Crystal record: WZnO2 (R-3m)

This crystal was modelled from MoZnO2 (R-3m) by replacing Mo by W.

Method
VASP relaxed the cell in r2SCAN, with PBE PAW potentials (O, Zn, W_sv), a 520 eV cutoff, Gaussian smearing of 0.1 eV. That geometry also served for RPA@r2SCAN (VASP).

Computing times, on virtual CPUs of a shared AMD EPYC server
Method | k-points | One run
r2SCAN (VASP) | 16×16×16 | 2.7 min on 12 CPUs
mBEEF (VASP) | 16×16×16 | 7.8 min on 4 CPUs
HSE06 (VASP) | 9×9×9 | 2.5 h on 16 CPUs
RPA@r2SCAN (VASP) | n/a | 80 min on 8 CPUs
One run is the wall time to compute the 4-atom cell from scratch, at fixed geometry with those k-points, plus any analysis of its bands, orbitals and charges, which differs between methods. The RPA's time for a cell covers about twenty starts of its program, on the primitive cell and several k-meshes, which count as one run.

A machine-learned potential finds that this structure, once disturbed, distorts and gains at least 46 meV per atom. The RPA's numerical error is about 5 meV per atom in a crystal with a clear gap and 15 in one without (40 in a magnetic metal), or at times three times that, so it doesn't resolve smaller differences. The Fermi velocity is from interpolated bands, which at times puts it 10 to 20% too low. The density of states is a broadened average over interpolated bands, and can be 20% or more from the value at the Fermi level itself.

Structure
The crystal is trigonal (R-3m). Its primitive cell in extended XYZ format, in Å:
4
Lattice="1.3895 2.4068 0 -1.3895 2.4068 0 0 -1.6045 7.1656" pbc="T T T"
O 0 0 2.244
O 0 3.209 4.922
Zn 0 0 0
W 0 1.605 3.583

Properties
Property | r2SCAN | RPA@r2SCAN
Formation energy (eV/atom) | −1.252 | −1.217
Volume per atom (Å³) | 11.98 | n/a
Density of states at E_F (states/eV per atom) | 0.41 | n/a
Mean Fermi velocity (10⁵ m/s) | 5.9 | n/a

It has no band gap in r2SCAN, and the states at the Fermi level are mainly W d and O p. The machine-learned potential CHGNet 0.3.0 has no result, as it relaxes the parent to another structure.